Relaxed structures: MnTiSb2

Films of MnTiSb2 with (11-20) faces were cut to different thicknesses. Each has the bulk's composition, and bare surfaces. The in-plane lattice was held at the bulk's, and all atoms relaxed.

The (11-20) surface of MnTiSb2 (P-3m1), 4.0 Å film, spin-polarized, relaxed in PBE (VASP):
8
Lattice="6.1525 0 0 0 6.9176 0 0 0 14.9967" pbc="T T F"
Sb 4.629 1.729 6.075
Sb 1.523 5.188 6.075
Mn 0 0 7.498
Ti 3.076 0 7.498
Mn 0 3.459 7.498
Ti 3.076 3.459 7.498
Sb 1.523 1.729 8.922
Sb 4.629 5.188 8.922

The (11-20) surface of MnTiSb2 (P-3m1), 8.0 Å film, spin-polarized, relaxed in PBE (VASP):
16
Lattice="6.1525 0 0 0 6.9176 0 0 0 18.9902" pbc="T T F"
Sb 4.625 1.28 6.323
Sb 1.528 5.638 6.323
Mn 0 3.459 6.749
Ti 3.076 3.459 6.903
Mn 0 0 8.212
Ti 3.076 0 8.264
Sb 1.453 2.271 8.685
Sb 4.7 4.647 8.685
Sb 4.7 1.188 10.305
Sb 1.453 5.73 10.305
Ti 3.076 3.459 10.726
Mn 0 3.459 10.778
Ti 3.076 0 12.087
Mn 0 0 12.241
Sb 1.528 2.179 12.667
Sb 4.625 4.738 12.667
